Relaxed structures: Al2B3N5

In Al2B3N5, every N atom was replaced by P, As or Sb. Each began in the structure of Al2B3N5, and the atoms and the lattice relaxed within its symmetry.

Al2B3P5 (R3m), relaxed in r2SCAN (VASP):
{"group": "R3m", "cell": {"a": 3.453, "c": 43.526}, "sites": [["Al", "3a", 0, 0, 0.3954], ["Al", "3a", 0, 0, 0.8058], ["B", "3a", 0, 0, 0.2079], ["B", "3a", 0, 0, 0.6007], ["B", "3a", 0, 0, 0.9933], ["P", "3a", 0, 0, 0.0387], ["P", "3a", 0, 0, 0.253], ["P", "3a", 0, 0, 0.449], ["P", "3a", 0, 0, 0.6458], ["P", "3a", 0, 0, 0.8603]]}

Al2B3P5 (R3m), relaxed in PBEsol (VASP):
{"group": "R3m", "cell": {"a": 3.43, "c": 43.619}, "sites": [["Al", "3a", 0, 0, 0.3955], ["Al", "3a", 0, 0, 0.8064], ["B", "3a", 0, 0, 0.2082], ["B", "3a", 0, 0, 0.6006], ["B", "3a", 0, 0, 0.9929], ["P", "3a", 0, 0, 0.0379], ["P", "3a", 0, 0, 0.2532], ["P", "3a", 0, 0, 0.4488], ["P", "3a", 0, 0, 0.6456], ["P", "3a", 0, 0, 0.8609]]}

Al2B3As5 (R3m), relaxed in r2SCAN (VASP):
{"group": "R3m", "cell": {"a": 3.625, "c": 45.405}, "sites": [["Al", "3a", 0, 0, 0.1949], ["Al", "3a", 0, 0, 0.6043], ["As", "3a", 0, 0, 0.1406], ["As", "3a", 0, 0, 0.3537], ["As", "3a", 0, 0, 0.551], ["As", "3a", 0, 0, 0.7471], ["As", "3a", 0, 0, 0.9602], ["B", "3a", 0, 0, 0.006], ["B", "3a", 0, 0, 0.3994], ["B", "3a", 0, 0, 0.7927]]}

Al2B3As5 (R3m), relaxed in PBEsol (VASP):
{"group": "R3m", "cell": {"a": 3.609, "c": 45.496}, "sites": [["Al", "3a", 0, 0, 0.3957], ["Al", "3a", 0, 0, 0.8056], ["As", "3a", 0, 0, 0.0392], ["As", "3a", 0, 0, 0.253], ["As", "3a", 0, 0, 0.4489], ["As", "3a", 0, 0, 0.6461], ["As", "3a", 0, 0, 0.8598], ["B", "3a", 0, 0, 0.2075], ["B", "3a", 0, 0, 0.6006], ["B", "3a", 0, 0, 0.9936]]}

Al2B3Sb5 (R3m), relaxed in PBEsol (VASP):
{"group": "R3m", "cell": {"a": 3.924, "c": 49.691}, "sites": [["Al", "3a", 0, 0, 0.194], ["Al", "3a", 0, 0, 0.6039], ["B", "3a", 0, 0, 0.0067], ["B", "3a", 0, 0, 0.3997], ["B", "3a", 0, 0, 0.7927], ["Sb", "3a", 0, 0, 0.1402], ["Sb", "3a", 0, 0, 0.354], ["Sb", "3a", 0, 0, 0.551], ["Sb", "3a", 0, 0, 0.747], ["Sb", "3a", 0, 0, 0.9608]]}
